Computed properties of ScHfZrZn3 (I4/mmm)

This crystal was derived from ScZr2Zn3 (P4/mmm) by replacing 50% of the Zr by Hf in an ordered pattern.

How was it computed?
The geometry is from r2SCAN (our DFT code, 500 eV cutoff) under symmetry constraints. Values from the hybrid HSE06 (our DFT code), PBEsol (our DFT code) and the machine-learned potential PET-MAD-S 1.6 follow a separate relaxation.

Computing times, on virtual CPUs of a shared AMD EPYC server
Method | k-points | One run
r2SCAN (our DFT code) | 7×7×7 | 78 s on 1 CPU
r2SCAN (VASP) | 7×7×7 | not given
PBEsol (our DFT code) | 7×7×7 | 48 s on 1 CPU
r2SCAN+SOC (our DFT code) | 7×7×7 | 2.4 min on 2 CPUs
HSE06 (our DFT code) | 7×7×7 | 54 s on 16 CPUs
HSE12s (our DFT code) | 7×7×7 | 58 s on 16 CPUs
PET-MAD-S 1.6 | n/a | under 1 s on 1 CPU
One run is the wall time to compute the 12-atom cell from scratch, at fixed geometry with those k-points, plus any analysis of its bands, orbitals and charges, which differs between methods.

HSE06 tends to make a metal's bands too wide and its moments too large, so a GGA is often nearer to measurement. The density of states is a broadened average over interpolated bands, and can be 20% or more from the value at the Fermi level itself.

Where are the atoms?
Tetragonal, I4/mmm (No. 139), with a = 4.664 Å, c = 19.983 Å
Sc 2a (0, 0, 0), 2b (0, 0, 1/2)
Zn 4d (0, 1/2, 1/4), 8g (0, 1/2, 0.0828)
Hf 4e (0, 0, 0.1658)
Zr 4e (0, 0, 0.3322)

What does the calculation predict?
Method | Formation energy (eV/atom) | Volume per atom (Å³) | Bulk modulus (GPa) | Density of states within 0.4 eV of E_F (states/eV per atom)
r2SCAN | −0.318 | 18.11 | n/a | 0.64
HSE06 | −0.289 | 18.40 | n/a | 0.48
PBEsol | −0.294 | 17.65 | n/a | 0.72
PET-MAD-S 1.6 | −0.322 | 18.16 | 95 | n/a

It has no band gap in r2SCAN, and the states at the Fermi level are mainly Hf d, Zr d and Sc d. It has none in HSE06 or HSE12s either.

What is known of its stability?
At 0 K, PET-MAD-S 1.6 finds no imaginary vibration in a supercell of 48 atoms.